Relaxed structures: SbAs

Films of SbAs with (11-20) faces were cut to different thicknesses. Each has the bulk's composition, and bare surfaces. The in-plane lattice was held at the bulk's, and all atoms relaxed.

SbAs (R3m), relaxed in r2SCAN (VASP):
{"group": "R3m", "cell": {"a": 4.068, "c": 11.084}, "sites": [["As", "3a", 0, 0, 0.2706], ["Sb", "3a", 0, 0, 0.7294]]}

The (11-20) surface of SbAs (R3m), 6.1 Å film, relaxed in r2SCAN (VASP):
6
Lattice="5.9746 -0.1464 0 -0.3312 4.3655 0 0 0 17.0596" pbc="T T F"
Sb 1.241 0.006 6.635
As 4.424 4.074 6.6
Sb 4.191 2.152 8.53
As 1.41 2.345 8.53
Sb 1.241 0.006 10.425
As 4.424 4.074 10.46

The (11-20) surface of SbAs (R3m), 6.1 Å film, relaxed in PBEsol (VASP):
6
Lattice="5.8523 0.0009 0 -0.2206 4.2095 0 0 0 17.0596" pbc="T T F"
Sb 1.235 0.053 6.615
As 4.376 4.15 6.628
Sb 4.237 2.073 8.53
As 1.436 2.152 8.53
Sb 1.235 0.053 10.445
As 4.376 4.15 10.432

The (11-20) surface of SbAs (R3m), 10.1 Å film, relaxed in r2SCAN (VASP):
10
Lattice="5.9746 -0.1464 0 -0.3312 4.3655 0 0 0 21.1192" pbc="T T F"
Sb 1.257 0.042 6.64
As 4.362 4.148 6.647
As 1.467 2.143 8.414
Sb 4.201 2.075 8.423
Sb 1.255 0.168 10.56
As 4.387 4.113 10.56
As 1.467 2.143 12.706
Sb 4.201 2.075 12.696
Sb 1.257 0.042 14.479
As 4.362 4.148 14.472

The (11-20) surface of SbAs (R3m), 10.1 Å film, relaxed in PBEsol (VASP):
10
Lattice="5.8523 0.0009 0 -0.2206 4.2095 0 0 0 21.1192" pbc="T T F"
Sb 1.27 0.048 6.636
As 4.334 4.153 6.639
Sb 4.207 2.079 8.449
As 1.45 2.136 8.452
Sb 1.277 0.072 10.56
As 4.359 4.149 10.56
As 1.45 2.136 12.667
Sb 4.207 2.079 12.67
Sb 1.27 0.048 14.483
As 4.334 4.153 14.48

The (11-20) surface of SbAs (R3m), 14.2 Å film, relaxed in r2SCAN (VASP):
14
Lattice="5.9746 -0.1464 0 -0.3312 4.3655 0 0 0 25.1788" pbc="T T F"
Sb 1.259 -0.009 6.611
As 4.333 4.136 6.629
As 1.484 2.056 8.349
Sb 4.197 2.056 8.369
Sb 1.274 0.215 10.613
As 4.356 4.17 10.623
As 1.494 2.145 12.589
Sb 4.206 2.143 12.589
Sb 1.274 0.215 14.566
As 4.356 4.17 14.556
As 1.484 2.056 16.83
Sb 4.197 2.056 16.81
As 4.333 4.136 18.55
Sb 1.259 -0.009 18.568

The (11-20) surface of SbAs (R3m), 14.2 Å film, relaxed in PBEsol (VASP):
14
Lattice="5.8523 0.0009 0 -0.2206 4.2095 0 0 0 25.1788" pbc="T T F"
Sb 1.278 0.038 6.643
As 4.311 4.147 6.632
As 1.458 2.111 8.423
Sb 4.195 2.073 8.411
Sb 1.297 0.097 10.622
As 4.339 4.16 10.623
As 1.472 2.128 12.589
Sb 4.196 2.094 12.589
Sb 1.297 0.097 14.557
As 4.339 4.16 14.556
As 1.458 2.111 16.755
Sb 4.195 2.073 16.767
Sb 1.278 0.038 18.536
As 4.311 4.147 18.547

The (11-20) surface of SbAs (R3m), 18.3 Å film, relaxed in r2SCAN (VASP):
18
Lattice="5.9746 -0.1464 0 -0.3312 4.3655 0 0 0 29.2384" pbc="T T F"
As 4.324 4.108 6.578
Sb 0.931 4.306 6.637
Sb 4.193 2.094 8.328
As 1.478 2.009 8.356
Sb 1.296 0.192 10.632
As 4.341 4.109 10.587
Sb 4.19 2.234 12.55
As 1.478 2.114 12.56
Sb 1.316 0.235 14.619
As 4.349 4.136 14.619
As 1.478 2.114 16.678
Sb 4.19 2.234 16.689
Sb 1.296 0.192 18.607
As 4.341 4.109 18.651
As 1.478 2.009 20.882
Sb 4.193 2.094 20.911
Sb 0.931 4.306 22.601
As 4.324 4.108 22.661

The (11-20) surface of SbAs (R3m), 18.3 Å film, relaxed in PBEsol (VASP):
18
Lattice="5.8523 0.0009 0 -0.2206 4.2095 0 0 0 29.2384" pbc="T T F"
As 4.304 4.14 6.604
Sb 1.288 0.013 6.66
As 1.463 2.073 8.422
Sb 4.194 2.076 8.373
As 4.318 4.154 10.641
Sb 1.3 0.109 10.664
As 1.471 2.119 12.57
Sb 4.182 2.12 12.552
Sb 1.31 0.131 14.619
As 4.332 4.155 14.619
As 1.471 2.119 16.669
Sb 4.182 2.12 16.687
Sb 1.3 0.109 18.574
As 4.318 4.154 18.597
As 1.463 2.073 20.816
Sb 4.194 2.076 20.866
Sb 1.288 0.013 22.579
As 4.304 4.14 22.634
